Magnetic moments of LiSrCrF6 (P-31c)

The starting structure is Materials Project mp-1208634.

Method
VASP relaxed the atoms and the lattice in PBE+U, with PBE PAW potentials (Li_sv, F, Cr_pv, Sr_sv), a 520 eV cutoff, Gaussian smearing of 0.05 eV, U = 3.7 eV on Cr d and 5×5×2 k-points along the computed cell's own vectors. r2SCAN was run once at that geometry, with no U, from the same starting spins. Its potential for Cr has the 3p shell in the core. The spins are collinear and spin–orbit coupling is left out, so no moment has an orbital part. An atom's moment is the part within a sphere round it, so the atoms' moments needn't add up to the cell's. In a test, such moments on V to Ni lay typically 0.2 to 0.4 μB from measured ordered moments. In a test, a search of spin orders like the one below ended with antiparallel spins for three in four known antiferromagnets, and with parallel ones for seven in eight ferromagnets.

Computing times, on virtual CPUs of a shared Intel Xeon server
Method | k-points | Work | Runs | Total CPU time
PBE+U (VASP) | 5×5×2 | 1 cell of 18 atoms, relaxed | 3 | 19 min
r2SCAN (VASP) | 5×5×2 | 1 cell of 18 atoms, fixed geometry | 1 | 30 min
A total includes any relaxation, mostly from another method's geometry, and further runs for band edges, spin states, other properties or references, whose cells and meshes can differ.

The PBE+U formation energy is against the pure elements, each relaxed by the same method but with no U on Cr. It includes the fitted corrections of Wang et al. (2021) that the Materials Project uses: −0.462 eV for each F and −1.999 eV for each Cr. In a test on known compounds, such values lay typically 0.05 eV per atom from measured enthalpies, and over 0.18 in one case of ten. It doesn't show whether the crystal is stable against other compounds.

Structure
The crystal is trigonal (P-31c). Its 18-atom cell in POSCAR format:
LiSrCrF6
1.0
5.2629 0 0
-2.6315 4.5578 0
0 0 10.5311
Li F Cr Sr
2 12 2 2
Direct
0.3333 0.6667 0.75
0.6667 0.3333 0.25
0.6432 0.0163 0.6454
0.3568 0.9837 0.3546
0.9837 0.6268 0.6454
0.6432 0.6268 0.8546
0.0163 0.3732 0.3546
0.3568 0.3732 0.1454
0.3732 0.3568 0.6454
0.9837 0.3568 0.8546
0.6268 0.6432 0.3546
0.0163 0.6432 0.1454
0.3732 0.0163 0.8546
0.6268 0.9837 0.1454
0.6667 0.3333 0.75
0.3333 0.6667 0.25
0 0 0.5
0 0 0

Spin moments in μB, in the same order of atoms:
PBE+U: 0.00 0.00 0.00 0.00 0.00 0.00 0.00 0.00 0.00 0.00 0.00 0.00 0.00 0.00 2.91 2.91 0.00 0.00
r2SCAN: 0.00 0.00 0.01 0.01 0.01 0.01 0.01 0.01 0.01 0.01 0.01 0.01 0.01 0.01 2.87 2.87 0.00 0.00

Results
Property | Method and value
Net spin moment of the 18-atom cell | PBE+U gives 6.00 μB, r2SCAN gives 6.00 μB
Formation energy | PBE+U gives −3.525 eV/atom
Volume | PBE+U gives 14.03 Å³ per atom

In PBE+U the state given has parallel spins, and a gap at the computed k-points. Its spins started with sizes of 4 μB on Cr. The crystal was first relaxed from a start with parallel spins, and one other pattern of signs was then tried at that geometry. The first state is the one given. The other had antiparallel spins that cancel, and lay within 1 meV per atom of Cr of it, above or below. So small a difference leaves the true order open. The relaxation kept the symmetry of the atoms and their starting spins. Any distortions of under 0.02 Å were then averaged out.

Experiment
The measured lattice constant a is 5.17 Å (Viebahn et al., 1969), while PBE+U gives 5.263 Å. The measured lattice constant c is 10.34 Å (Viebahn et al., 1969), while PBE+U gives 10.531 Å.